Relaxed structures: TiIrSi2

Films of TiIrSi2 with (010) faces were cut to different thicknesses. Each has the bulk's composition, and bare surfaces. Indices refer to the conventional cell of the ordered crystal (Pmc21). The in-plane lattice was held at the bulk's, and all atoms relaxed.

The (010) surface of TiIrSi2 (Pmc21), 4.7 Å film, relaxed in PBE (VASP):
8
Lattice="6.3635 0 0 0 3.8612 0 0 0 16.8807" pbc="T T F"
Si 2.239 0 6.485
Ir 1.151 1.931 7.315
Si 3.661 1.931 7.305
Ti 5.676 0 7.639
Ti 2.494 0 9.242
Si 0.48 1.931 9.576
Ir 4.333 1.931 9.566
Si 5.42 0 10.395

The (010) surface of TiIrSi2 (Pmc21), 9.3 Å film, relaxed in PBE (VASP):
16
Lattice="6.3635 0 0 0 3.8612 0 0 0 21.5511" pbc="T T F"
Si 2.821 0 6.369
Ir 1.366 1.931 7.038
Si 3.598 1.931 7.748
Ti 5.196 0 7.834
Ti 2.018 0 8.929
Si 0.195 1.931 9.042
Ir 4.265 1.931 10.101
Si 5.994 0 10.338
Si 2.813 0 11.213
Ir 1.083 1.931 11.45
Si 3.377 1.931 12.509
Ti 5.199 0 12.622
Ti 2.015 0 13.717
Si 0.417 1.931 13.803
Ir 4.548 1.931 14.513
Si 6.003 0 15.182

The (010) surface of TiIrSi2 (Pmc21), 14.0 Å film, relaxed in PBE (VASP):
24
Lattice="6.3635 0 0 0 3.8612 0 0 0 26.2216" pbc="T T F"
Si 2.837 0 6.356
Ir 1.376 1.931 7.069
Si 3.625 1.931 7.724
Ti 5.228 0 7.825
Ti 2.005 0 8.903
Si 0.179 1.931 9.061
Ir 4.262 1.931 10.074
Si 5.999 0 10.352
Si 2.872 0 11.184
Ir 1.166 1.931 11.402
Ti 5.192 0 12.611
Si 3.441 1.931 12.57
Ti 2.01 0 13.611
Si 0.259 1.931 13.652
Ir 4.348 1.931 14.82
Si 6.054 0 15.038
Si 2.817 0 15.87
Ir 1.08 1.931 16.148
Si 3.361 1.931 17.161
Ti 5.187 0 17.318
Ti 2.047 0 18.397
Si 0.443 1.931 18.498
Ir 4.558 1.931 19.152
Si 6.019 0 19.865
